V6AlAs (Pm-3)

The starting structure is that of V3Si (Pm-3n), with Si replaced by equal parts of Al and As in one ordered arrangement.

Method
GPAW relaxed the cell in PBE, with GPAW's PBE PAW data sets, plane waves to 550 eV, Gaussian smearing of 0.1 eV. A copy was also relaxed with the machine-learned potential SevenNet-l3i5.

Computing times, on virtual CPUs of a shared server
Method | k-points | One run
PBE (GPAW) | 8×8×8 | 2.9 min on 2 CPUs
SevenNet-l3i5 | n/a | under 1 s on 1 CPU
One run is the wall time to compute the 8-atom cell from scratch, at fixed geometry with those k-points, plus any analysis of its bands, orbitals and charges, which differs between methods.

The density of states is a broadened average over interpolated bands, and can be 20% or more from the value at the Fermi level itself.

Properties
Property | Method and value
Formation energy (eV/atom) | PBE gives −0.295, SevenNet-l3i5 gives −0.300
Volume per atom (Å³) | PBE gives 13.66, SevenNet-l3i5 gives 13.69
Bulk modulus (GPa) | SevenNet-l3i5 gives 164
Density of states at E_F (states/eV per atom) | PBE gives 1.49

It has no band gap in PBE, and the states at the Fermi level are mainly V d.

Stability
At 0 K, SevenNet-l3i5 finds no imaginary vibration in a supercell of 64 atoms.

Structure
The crystal is cubic (Pm-3). Its primitive cell in POSCAR format:
V6AlAs
1.0
4.7808 0 0
0 4.7808 0
0 0 4.7808
Al V As
1 6 1
Direct
0 0 0
0.253 0 0.5
0.747 0 0.5
0 0.5 0.253
0 0.5 0.747
0.5 0.747 0
0.5 0.253 0
0.5 0.5 0.5